Relaxed structures: LaTlI

In a sheet of LaTlI, one La atom in 8 was replaced by Sc, Sr or Ra. All runs used one cell of 24 atoms, in which the atoms and the in-plane lattice relaxed.

A sheet of LaTlI, relaxed in r2SCAN (our DFT code):
24
Lattice="9.4763 0 0 -4.7381 8.2067 0 0 0 21.248" pbc="T T F"
I 0 2.736 6.475
I 4.738 2.736 6.475
I -2.369 6.839 6.475
I 2.369 6.839 6.475
La 0 0 8.407
La 4.738 0 8.407
La -2.369 4.103 8.407
La 2.369 4.103 8.407
Tl 2.369 1.368 10.061
Tl 7.107 1.368 10.061
Tl 0 5.471 10.061
Tl 4.738 5.471 10.061
Tl 0 2.736 11.187
Tl 4.738 2.736 11.187
Tl -2.369 6.839 11.187
Tl 2.369 6.839 11.187
La 0 0 12.841
La 4.738 0 12.841
La -2.369 4.103 12.841
La 2.369 4.103 12.841
I 2.369 1.368 14.773
I 7.107 1.368 14.773
I 0 5.471 14.773
I 4.738 5.471 14.773

A sheet of LaTlI, relaxed in PBEsol (our DFT code):
24
Lattice="9.4028 0 0 -4.7014 8.143 0 0 0 21.248" pbc="T T F"
I 0 2.714 6.586
I 4.701 2.714 6.586
I -2.351 6.786 6.586
I 2.351 6.786 6.586
La 0 0 8.45
La 4.701 0 8.45
La -2.351 4.072 8.45
La 2.351 4.072 8.45
Tl 2.351 1.357 10.075
Tl 7.052 1.357 10.075
Tl 0 5.429 10.075
Tl 4.701 5.429 10.075
Tl 0 2.714 11.173
Tl 4.701 2.714 11.173
Tl -2.351 6.786 11.173
Tl 2.351 6.786 11.173
La 0 0 12.798
La 4.701 0 12.798
La -2.351 4.072 12.798
La 2.351 4.072 12.798
I 2.351 1.357 14.662
I 7.052 1.357 14.662
I 0 5.429 14.662
I 4.701 5.429 14.662

A sheet of LaTlI, relaxed in HSE06 (our DFT code):
24
Lattice="9.4631 0 0 -4.7315 8.1953 0 0 0 21.248" pbc="T T F"
I 0 2.732 6.495
I 4.732 2.732 6.495
I -2.366 6.829 6.495
I 2.366 6.829 6.495
La 0 0 8.413
La 4.732 0 8.413
La -2.366 4.098 8.413
La 2.366 4.098 8.413
Tl 2.366 1.366 10.077
Tl 7.097 1.366 10.077
Tl 0 5.464 10.077
Tl 4.732 5.464 10.077
Tl 0 2.732 11.171
Tl 4.732 2.732 11.171
Tl -2.366 6.829 11.171
Tl 2.366 6.829 11.171
La 0 0 12.835
La 4.732 0 12.835
La -2.366 4.098 12.835
La 2.366 4.098 12.835
I 2.366 1.366 14.753
I 7.097 1.366 14.753
I 0 5.464 14.753
I 4.732 5.464 14.753

A sheet of LaTlI, relaxed in HISS (our DFT code):
24
Lattice="9.4326 0 0 -4.7163 8.1689 0 0 0 21.248" pbc="T T F"
I 0 2.723 6.482
I 4.716 2.723 6.482
I -2.358 6.807 6.482
I 2.358 6.807 6.482
La 0 0 8.407
La 4.716 0 8.407
La -2.358 4.084 8.407
La 2.358 4.084 8.407
Tl 2.358 1.361 10.085
Tl 7.074 1.361 10.085
Tl 0 5.446 10.085
Tl 4.716 5.446 10.085
Tl 0 2.723 11.163
Tl 4.716 2.723 11.163
Tl -2.358 6.807 11.163
Tl 2.358 6.807 11.163
La 0 0 12.841
La 4.716 0 12.841
La -2.358 4.084 12.841
La 2.358 4.084 12.841
I 2.358 1.361 14.766
I 7.074 1.361 14.766
I 0 5.446 14.766
I 4.716 5.446 14.766

A sheet of LaTlI, relaxed in PBEsol+D3 (SIESTA):
24
Lattice="9.3394 0 0 -4.6697 8.0882 0 0 0 21.248" pbc="T T F"
I 0 2.696 6.546
I 4.67 2.696 6.546
I -2.335 6.74 6.546
I 2.335 6.74 6.546
La 0 0 8.43
La 4.67 0 8.43
La -2.335 4.044 8.43
La 2.335 4.044 8.43
Tl 2.335 1.348 10.06
Tl 7.005 1.348 10.06
Tl 0 5.392 10.06
Tl 4.67 5.392 10.06
Tl 0 2.696 11.188
Tl 4.67 2.696 11.188
Tl -2.335 6.74 11.188
Tl 2.335 6.74 11.188
La 0 0 12.818
La 4.67 0 12.818
La -2.335 4.044 12.818
La 2.335 4.044 12.818
I 2.335 1.348 14.702
I 7.005 1.348 14.702
I 0 5.392 14.702
I 4.67 5.392 14.702

Sc substituting for La in a sheet of LaTlI, 1 in 8, relaxed in r2SCAN (our DFT code) (doubtful: a reported test of magnetic order or of stability may not show what is said of it):
24
Lattice="9.4006 0 0 -4.7003 8.1412 0 0 0 21.248" pbc="T T F"
I 4.7 2.714 6.403
I 0 2.438 6.636
I -2.589 6.922 6.636
I 2.589 6.922 6.636
La 4.7 0.008 8.363
La 2.357 4.066 8.363
La 7.043 4.066 8.363
Sc 0 0 8.61
Tl 2.284 1.319 9.996
Tl 7.117 1.319 9.996
Tl 0 5.427 10.011
Tl 4.7 5.504 9.996
Tl 4.7 2.714 11.066
Tl 0 2.732 11.185
Tl -2.335 6.775 11.185
Tl 2.335 6.775 11.185
La 0 0 12.817
La 4.7 0.023 12.818
La 2.37 4.059 12.818
La 7.031 4.059 12.818
I 0 5.427 14.745
I 2.353 1.358 14.778
I 7.048 1.358 14.778
I 4.7 5.424 14.778

Sc substituting for La in a sheet of LaTlI, 1 in 8, relaxed in PBEsol (our DFT code) (doubtful: a reported test of magnetic order or of stability may not show what is said of it):
24
Lattice="9.3309 0 0 -4.6654 8.0808 0 0 0 21.248" pbc="T T F"
I 4.665 2.694 6.506
I 0 2.397 6.747
I -2.589 6.882 6.747
I 2.589 6.882 6.747
La 4.665 0.007 8.399
La 2.339 4.037 8.399
La 6.992 4.037 8.399
Sc 0 0 8.665
Tl 2.275 1.313 10.013
Tl 7.056 1.313 10.013
Tl 0 5.387 10.023
Tl 4.665 5.454 10.013
Tl 4.665 2.694 11.059
Tl 0 2.708 11.168
Tl -2.32 6.727 11.168
Tl 2.32 6.727 11.168
La 0 0 12.778
La 4.665 0.023 12.773
La 2.352 4.029 12.773
La 6.978 4.029 12.773
I 0 5.387 14.635
I 2.336 1.349 14.67
I 6.995 1.349 14.67
I 4.665 5.384 14.67

Sc substituting for La in a sheet of LaTlI, 1 in 8, relaxed in HSE06 (our DFT code) (doubtful: a reported test of magnetic order or of stability may not show what is said of it):
24
Lattice="9.3867 0 0 -4.6933 8.1291 0 0 0 21.248" pbc="T T F"
I 4.693 2.71 6.419
I 0 2.42 6.658
I -2.598 6.919 6.658
I 2.598 6.919 6.658
La 4.693 0.013 8.375
La 2.358 4.058 8.375
La 7.028 4.058 8.375
Sc 0 0 8.599
Tl 2.28 1.316 10.014
Tl 7.107 1.316 10.014
Tl 0 5.419 10.022
Tl 4.693 5.497 10.014
Tl 4.693 2.71 11.051
Tl 0 2.729 11.169
Tl -2.33 6.764 11.169
Tl 2.33 6.764 11.169
La 0 0 12.81
La 4.693 0.024 12.81
La 2.368 4.052 12.81
La 7.019 4.052 12.81
I 0 5.419 14.727
I 2.347 1.355 14.757
I 7.039 1.355 14.757
I 4.693 5.419 14.757

Sc substituting for La in a sheet of LaTlI, 1 in 8, relaxed in HISS (our DFT code) (doubtful: a reported test of magnetic order or of stability may not show what is said of it):
24
Lattice="9.3543 0 0 -4.6771 8.1011 0 0 0 21.248" pbc="T T F"
I 4.677 2.7 6.406
I 0 2.406 6.646
I -2.593 6.898 6.646
I 2.593 6.898 6.646
La 4.677 0.014 8.369
La 2.35 4.044 8.369
La 7.004 4.044 8.369
Sc 0 0 8.584
Tl 2.27 1.311 10.021
Tl 7.084 1.311 10.021
Tl 0 5.401 10.03
Tl 4.677 5.48 10.021
Tl 4.677 2.7 11.045
Tl 0 2.72 11.162
Tl -2.321 6.741 11.162
Tl 2.321 6.741 11.162
La 0 0 12.819
La 4.677 0.023 12.816
La 2.358 4.039 12.816
La 6.996 4.039 12.816
I 0 5.401 14.743
I 2.34 1.351 14.77
I 7.015 1.351 14.77
I 4.677 5.399 14.77

Sr substituting for La in a sheet of LaTlI, 1 in 8, spin-polarized, relaxed in r2SCAN (our DFT code) (doubtful: a reported test of magnetic order or of stability may not show what is said of it):
24
Lattice="9.5129 0 0 -4.7564 8.2384 0 0 0 21.248" pbc="T T F"
I 4.756 2.746 6.523
I 0 2.88 6.461
I -2.262 6.798 6.461
I 2.262 6.798 6.461
Sr 0 0 8.146
La 4.756 0.006 8.435
La 2.383 4.116 8.435
La 7.129 4.116 8.435
Tl 2.346 1.354 10.103
Tl 7.167 1.354 10.103
Tl 0 5.492 10.115
Tl 4.756 5.53 10.103
Tl 4.756 2.746 11.149
Tl 0 2.762 11.199
Tl -2.364 6.857 11.199
Tl 2.364 6.857 11.199
La 0 0 12.819
La 4.756 0.013 12.858
La 2.389 4.113 12.858
La 7.124 4.113 12.858
I 2.365 1.366 14.767
I 7.147 1.366 14.767
I 0 5.492 14.759
I 4.756 5.507 14.767

Sr substituting for La in a sheet of LaTlI, 1 in 8, spin-polarized, relaxed in PBEsol (our DFT code) (doubtful: a reported test of magnetic order or of stability may not show what is said of it):
24
Lattice="9.4355 0 0 -4.7177 8.1713 0 0 0 21.248" pbc="T T F"
I 4.718 2.724 6.637
I 0 2.876 6.567
I -2.227 6.733 6.567
I 2.227 6.733 6.567
Sr 0 0 8.187
La 4.718 0.006 8.482
La 2.364 4.082 8.482
La 7.071 4.082 8.482
Tl 2.322 1.341 10.117
Tl 7.114 1.341 10.117
Tl 0 5.448 10.127
Tl 4.718 5.49 10.117
Tl 4.718 2.724 11.125
Tl 0 2.747 11.191
Tl -2.339 6.798 11.191
Tl 2.339 6.798 11.191
La 0 0 12.773
La 4.718 0.016 12.815
La 2.373 4.078 12.815
La 7.062 4.078 12.815
I 0 5.448 14.639
I 2.344 1.354 14.657
I 7.091 1.354 14.657
I 4.718 5.464 14.657

Sr substituting for La in a sheet of LaTlI, 1 in 8, spin-polarized, relaxed in HSE06 (our DFT code) (doubtful: a reported test of magnetic order or of stability may not show what is said of it):
24
Lattice="9.4933 0 0 -4.7467 8.2215 0 0 0 21.248" pbc="T T F"
I 4.747 2.74 6.544
I 0 2.889 6.472
I -2.245 6.777 6.472
I 2.245 6.777 6.472
Sr 0 0 8.13
La 4.747 0.007 8.441
La 2.379 4.107 8.441
La 7.114 4.107 8.441
Tl 2.338 1.35 10.116
Tl 7.155 1.35 10.116
Tl 0 5.481 10.138
Tl 4.747 5.522 10.116
Tl 4.747 2.74 11.137
Tl 0 2.758 11.189
Tl -2.358 6.843 11.189
Tl 2.358 6.843 11.189
La 0 0 12.82
La 4.747 0.014 12.856
La 2.385 4.104 12.856
La 7.108 4.104 12.856
I 2.361 1.363 14.749
I 7.133 1.363 14.749
I 0 5.481 14.739
I 4.747 5.496 14.749

Sr substituting for La in a sheet of LaTlI, 1 in 8, spin-polarized, relaxed in HISS (our DFT code) (doubtful: a reported test of magnetic order or of stability may not show what is said of it):
24
Lattice="9.4623 0 0 -4.7311 8.1946 0 0 0 21.248" pbc="T T F"
I 4.731 2.732 6.531
I 0 2.88 6.459
I -2.237 6.754 6.459
I 2.237 6.754 6.459
Sr 0 0 8.118
La 4.731 0.007 8.434
La 2.372 4.094 8.434
La 7.091 4.094 8.434
Tl 2.329 1.345 10.121
Tl 7.133 1.345 10.121
Tl 0 5.463 10.145
Tl 4.731 5.505 10.121
Tl 4.731 2.732 11.131
Tl 0 2.747 11.183
Tl -2.352 6.821 11.183
Tl 2.352 6.821 11.183
La 0 0 12.83
La 4.731 0.013 12.864
La 2.377 4.091 12.864
La 7.085 4.091 12.864
I 2.354 1.359 14.76
I 7.109 1.359 14.76
I 0 5.463 14.754
I 4.731 5.477 14.76

Sr substituting for La in a sheet of LaTlI, 1 in 8, spin-polarized, relaxed in PBEsol+D3 (SIESTA) (doubtful: a reported test of magnetic order or of stability may not show what is said of it):
24
Lattice="9.3403 0 0 -4.6701 8.0889 0 0 0 21.248" pbc="T T F"
I 0 2.848 6.5
I -2.204 6.665 6.5
I 2.204 6.665 6.5
I 4.67 2.696 6.565
Sr 0 0 8.116
La 4.67 0.01 8.445
La 2.344 4.039 8.445
La 6.996 4.039 8.445
Tl 2.284 1.319 10.07
Tl 7.057 1.319 10.07
Tl 0 5.393 10.098
Tl 4.67 5.452 10.07
Tl 4.67 2.696 11.143
Tl 0 2.719 11.229
Tl -2.315 6.729 11.229
Tl 2.315 6.729 11.229
La 0 0 12.829
La 4.67 0.021 12.862
La 2.353 4.034 12.862
La 6.987 4.034 12.862
I 2.322 1.341 14.731
I 7.018 1.341 14.731
I 0 5.393 14.711
I 4.67 5.408 14.731

Ra substituting for La in a sheet of LaTlI, 1 in 8, spin-polarized, relaxed in r2SCAN (our DFT code) (doubtful: a reported test of magnetic order or of stability may not show what is said of it):
24
Lattice="9.5896 0 0 -4.7948 8.3048 0 0 0 21.248" pbc="T T F"
I 0 3.137 6.391
I -2.078 6.736 6.391
I 2.078 6.736 6.391
I 4.795 2.768 6.591
Ra 0 0 7.933
La -2.392 4.156 8.474
La 2.392 4.156 8.474
La 0 8.298 8.474
Tl 2.39 1.38 10.137
Tl 7.199 1.38 10.137
Tl 4.795 5.545 10.137
Tl 0 5.537 10.157
Tl 0 2.781 11.208
Tl 4.795 2.768 11.218
Tl -2.386 6.914 11.208
Tl 2.386 6.914 11.208
La 0 0 12.818
La 4.795 0.004 12.872
La 2.401 4.15 12.872
La 7.189 4.15 12.872
I 2.379 1.373 14.751
I 7.211 1.373 14.751
I 0 5.537 14.762
I 4.795 5.558 14.751

Ra substituting for La in a sheet of LaTlI, 1 in 8, spin-polarized, relaxed in PBEsol (our DFT code) (doubtful: a reported test of magnetic order or of stability may not show what is said of it):
24
Lattice="9.5082 0 0 -4.7541 8.2344 0 0 0 21.248" pbc="T T F"
I 0 3.139 6.5
I -2.036 6.665 6.5
I 2.036 6.665 6.5
I 4.754 2.745 6.708
Ra 0 0 7.958
La -2.373 4.12 8.526
La 2.373 4.12 8.526
La 0 8.23 8.526
Tl 2.358 1.361 10.146
Tl 7.151 1.361 10.146
Tl 4.754 5.512 10.146
Tl 0 5.49 10.174
Tl 4.754 2.745 11.187
Tl 0 2.759 11.2
Tl -2.365 6.855 11.2
Tl 2.365 6.855 11.2
La 0 0 12.778
La 4.754 0.008 12.829
La 2.384 4.113 12.829
La 7.124 4.113 12.829
I 2.358 1.362 14.642
I 7.15 1.362 14.642
I 0 5.49 14.643
I 4.754 5.511 14.642

Ra substituting for La in a sheet of LaTlI, 1 in 8, spin-polarized, relaxed in HSE06 (our DFT code) (doubtful: a reported test of magnetic order or of stability may not show what is said of it):
24
Lattice="9.5676 0 0 -4.7838 8.2858 0 0 0 21.248" pbc="T T F"
I 0 3.142 6.409
I -2.063 6.715 6.409
I 2.063 6.715 6.409
I 4.784 2.762 6.612
Ra 0 0 7.914
La -2.387 4.146 8.482
La 2.387 4.146 8.482
La 0 8.28 8.482
Tl 2.378 1.373 10.145
Tl 7.19 1.373 10.145
Tl 4.784 5.54 10.145
Tl 0 5.524 10.184
Tl 0 2.774 11.195
Tl 4.784 2.762 11.198
Tl -2.382 6.899 11.195
Tl 2.382 6.899 11.195
La 0 0 12.821
La 4.784 0.005 12.868
La 2.397 4.14 12.868
La 7.171 4.14 12.868
I 2.374 1.371 14.735
I 7.193 1.371 14.735
I 0 5.524 14.746
I 4.784 5.544 14.735

Ra substituting for La in a sheet of LaTlI, 1 in 8, spin-polarized, relaxed in HISS (our DFT code) (doubtful: a reported test of magnetic order or of stability may not show what is said of it):
24
Lattice="9.5369 0 0 -4.7684 8.2592 0 0 0 21.248" pbc="T T F"
I 0 3.134 6.398
I -2.054 6.692 6.398
I 2.054 6.692 6.398
I 4.768 2.753 6.598
Ra 0 0 7.907
La -2.38 4.132 8.475
La 2.38 4.132 8.475
La 0 8.254 8.475
Tl 2.369 1.368 10.149
Tl 7.168 1.368 10.149
Tl 4.768 5.524 10.149
Tl 0 5.506 10.193
Tl 0 2.763 11.188
Tl 4.768 2.753 11.191
Tl -2.375 6.878 11.188
Tl 2.375 6.878 11.188
La 0 0 12.83
La 4.768 0.004 12.875
La 2.388 4.127 12.875
La 7.149 4.127 12.875
I 2.368 1.367 14.747
I 7.169 1.367 14.747
I 4.768 5.525 14.747
I 0 5.506 14.76
